Crystal record: NaLaPt10 (P6/mmm)

This crystal was built from NaYPd10 (P6/mmm; itself made from CaPt5 by substitution) by replacing Y by La, then replacing Pd by Pt.

Method
Structure relaxed by PBEsol in the program VASP. Also run on that structure: SCAN (VASP). Relaxed separately: the machine-learned potential PET-OMat-S.

Computing times, on virtual CPUs of a shared server
Method | k-points | One run
PBEsol (VASP) | 7×7×4 | 2.2 min on 4 CPUs
SCAN (VASP) | 7×7×4 | 3.6 min on 8 CPUs
PET-OMat-S | n/a | under 1 s on 1 CPU
One run is the wall time to compute the 12-atom cell from scratch, at fixed geometry with those k-points, plus any analysis of its bands, orbitals and charges, which differs between methods.

The density of states is a broadened average over interpolated bands, and can be 20% or more from the value at the Fermi level itself.

Structure
The crystal is hexagonal (P6/mmm). Its primitive cell in extended XYZ format, in Å:
12
Lattice="0 2.6665 -4.6184 0 2.6665 4.6184 8.7267 0 0" pbc="T T T"
Na 4.363 0 0
La 0 0 0
Pt 0 2.666 1.539
Pt 0 2.666 -1.539
Pt 2.193 1.333 -2.309
Pt 2.193 2.666 0
Pt 2.193 1.333 2.309
Pt 4.363 2.666 1.539
Pt 4.363 2.666 -1.539
Pt 6.533 1.333 -2.309
Pt 6.533 2.666 0
Pt 6.533 1.333 2.309

Properties
Property | PBEsol | PET-OMat-S | SCAN
Formation energy (eV/atom) | −0.415 | −0.472 | n/a
Volume per atom (Å³) | 17.91 | 18.68 | n/a
Bulk modulus (GPa) | n/a | 165 | n/a
Density of states within 0.4 eV of E_F (states/eV per atom) | 0.67 | n/a | 0.60

It has no band gap in PBEsol, and the states at the Fermi level are mainly Pt d.

Stability
At 0 K, PET-OMat-S finds no imaginary vibration in a supercell of 48 atoms.